Relaxed structures: Mg3BN3

The crystal structure of Mg3BN3 was changed from P4/mmm to P63/m, Pmmm or P63/mmc. The composition was held, and the atoms and the lattice relaxed within each structure's symmetry.

Mg3BN3 (P63/m), relaxed in AM05 (VASP):
{"group": "P6_3/m", "cell": {"a": 6.042, "c": 4.468}, "sites": [["B", "2c", "1/3", "2/3", 0.25], ["Mg", "6h", 0.0792, 0.7249, 0.75], ["N", "6h", 0.0982, 0.6915, 0.25]]}

Mg3BN3 (P63/m), relaxed in rSCAN (VASP):
{"group": "P6_3/m", "cell": {"a": 6.016, "c": 4.459}, "sites": [["B", "2c", "1/3", "2/3", 0.25], ["Mg", "6h", 0.0776, 0.724, 0.75], ["N", "6h", 0.0976, 0.6913, 0.25]]}

Mg3BN3 (P63/m), relaxed in WC (SIESTA):
{"group": "P6_3/m", "cell": {"a": 6.099, "c": 4.476}, "sites": [["B", "2c", "1/3", "2/3", 0.25], ["Mg", "6h", 0.0797, 0.725, 0.75], ["N", "6h", 0.0987, 0.6922, 0.25]]}

Mg3BN3 (P63/mmc), relaxed in r2SCAN (our DFT code):
{"group": "P6_3/mmc", "cell": {"a": 3.535, "c": 16.005}, "sites": [["B", "2a", 0, 0, 0], ["Mg", "2b", 0, 0, 0.25], ["Mg", "4f", "1/3", "2/3", 0.1227], ["N", "2c", "1/3", "2/3", 0.25], ["N", "4e", 0, 0, 0.0837]]}

Mg3BN3 (P63/mmc), relaxed in AM05 (VASP):
{"group": "P6_3/mmc", "cell": {"a": 3.54, "c": 16.053}, "sites": [["B", "2a", 0, 0, 0], ["Mg", "2b", 0, 0, 0.25], ["Mg", "4f", "1/3", "2/3", 0.1227], ["N", "2c", "1/3", "2/3", 0.25], ["N", "4e", 0, 0, 0.0839]]}

Mg3BN3 (P63/mmc), relaxed in rSCAN (VASP):
{"group": "P6_3/mmc", "cell": {"a": 3.523, "c": 15.981}, "sites": [["B", "2a", 0, 0, 0], ["Mg", "2b", 0, 0, 0.25], ["Mg", "4f", "1/3", "2/3", 0.1228], ["N", "2c", "1/3", "2/3", 0.25], ["N", "4e", 0, 0, 0.0836]]}

Mg3BN3 (P63/mmc), relaxed in WC (SIESTA):
{"group": "P6_3/mmc", "cell": {"a": 3.558, "c": 16.134}, "sites": [["B", "2a", 0, 0, 0], ["Mg", "2b", 0, 0, 0.25], ["Mg", "4f", "1/3", "2/3", 0.1223], ["N", "2c", "1/3", "2/3", 0.25], ["N", "4e", 0, 0, 0.0846]]}
